Hf2VTiN4 (Pmm2)

This crystal was derived from Hf2ZrTiN4 (Pmm2; itself made from HfN by substitution) by replacing Zr by V.

We optimised the atoms and lattice with plane-wave r2SCAN in our DFT code, keeping the symmetry. We then ran the hybrid HSE06 (our DFT code) and PBEsol+SOC (VASP) on the result. For comparison we relaxed it with PBEsol (our DFT code).

Computing times, on virtual CPUs of a shared AMD EPYC server
Method | k-points | One run
r2SCAN (our DFT code) | 12×9×6 | 1.9 min on 2 CPUs
r2SCAN (VASP) | 12×9×6 | not given
PBEsol (our DFT code) | 12×9×6 | 2 min on 1 CPU
PBEsol+SOC (VASP) | 12×9×6 | not given
mBEEF (VASP) | 12×9×6 | not given
HSE06 (our DFT code) | 10×7×5 | 1.7 min on 8 CPUs
PBEsol+DMFT (w2dynamics) | 12×8×6 | not given
One run is the wall time to compute the 8-atom cell from scratch, at fixed geometry with those k-points, plus any analysis of its bands, orbitals and charges, which differs between methods. DMFT's k-points and times are for primitive cells, which can have fewer atoms, and one run covers its bands and all the iterations of its loop.

r2SCAN tends to overstate a metal's moments. HSE06 tends to make a metal's bands too wide and its moments too large, so a GGA is often nearer to measurement. The density of states is a broadened average over interpolated bands, and can be 20% or more from the value at the Fermi level itself. The spins were started parallel, and another order may lie lower.

Property | r2SCAN | HSE06 | PBEsol | PBEsol+SOC
Formation energy (eV/atom) | −1.744 | n/a | −1.670 | n/a
Spin moment per atom (μB) | 0.22 | 0.22 | 0.06 | 0.09
Volume per atom (Å³) | 10.66 | n/a | 10.26 | n/a
Bulk modulus (GPa) | n/a | n/a | 270 | n/a
Density of states at E_F (states/eV per atom) | 0.33 | 0.20 | 0.46 | 0.49
Shear modulus (GPa) | n/a | n/a | 154 | n/a

It has no band gap in r2SCAN, and the states at the Fermi level are mainly Ti d and V d. It has none in HSE06 either. The machine-learned potential SevenNet-0 disagrees on the shear modulus, giving 79 GPa. The hybrid HISS in our DFT code has no result, as its electronic state failed the program's own checks. Dynamical mean-field theory (PBEsol+DMFT in w2dynamics; U = 4.6 eV and J = 0.57 eV on Ti d; U = 5.8 eV and J = 0.64 eV on V d; a static U of 6 eV on N p) describes the paramagnet at 600 K. Such results depend on U and J, and some true Mott insulators stay metals. The paramagnet is a bad metal, in which d electrons of V scatter too strongly to form quasiparticles, so it has no mass enhancement. It has unscreened d moments of up to 1.8 μB.

At 0 K, PBEsol finds no imaginary vibration at the zone centre.

The crystal is orthorhombic (Pmm2). Its primitive cell in extended XYZ format, in Å:
8
Lattice="3.1451 0 0 0 4.4021 0 0 0 6.1616" pbc="T T T"
N 0 2.201 6.152
N 1.573 0 4.61
N 0 2.201 3.046
N 1.573 0 1.584
Ti 0 0 3.021
V 1.573 2.201 1.598
Hf 0 0 0.089
Hf 1.573 2.201 4.546